Orthorhombic FeNiSSe from first principles

The starting structure is that of FeSe (P4/nmm), with half of the Se replaced by S and half of the Fe replaced by Ni in one ordered arrangement.

Method
We optimised the atoms and lattice with plane-wave rev-vdW-DF2 in VASP, keeping the symmetry.

Computing times, on virtual CPUs of a shared server
Method | k-points | One run
rev-vdW-DF2 (VASP) | 8×8×8 | 2.4 min on 12 CPUs
One run is the wall time to compute the 8-atom cell from scratch, at fixed geometry with those k-points, plus any analysis of its bands, orbitals and charges, which differs between methods.

The density of states is a broadened average over interpolated bands, and can be 20% or more from the value at the Fermi level itself. The formation energy's elemental references include the S8 molecule. Bulk FeNiSSe was computed with one antiparallel order, which can lower its symmetry. At its relaxed geometry under rev-vdW-DF2, the parallel order ends about 130 meV per magnetic atom higher, and no other order was tried. The k-mesh alone can make changes of about 3% in the density of states, so its trend here is hardly resolved.

Structure
The crystal is orthorhombic (Pmm2). Its 8-atom cell in extended XYZ format, in Å:
8
Lattice="0.0197 -5.2058 0 -5.2058 0.0001 0 -2.5931 -2.6028 -5.0888" pbc="T T T"
S -6.483 -6.507 -3.811
S -3.89 -3.904 -3.811
Fe -2.593 -2.603 -5.032
Fe -5.186 -5.206 -5.032
Ni -2.583 -5.206 -5.023
Ni -5.196 -2.603 -5.023
Se -3.899 -1.301 -1.4
Se -1.287 -3.904 -1.4

Properties
Property | rev-vdW-DF2
Formation energy (eV/atom) | −0.407
Volume per atom (Å³) | 17.24
Density of states within 0.4 eV of E_F (states/eV per atom) | 0.74

It has no band gap in rev-vdW-DF2, and the states at the Fermi level are mainly Fe d and Ni d.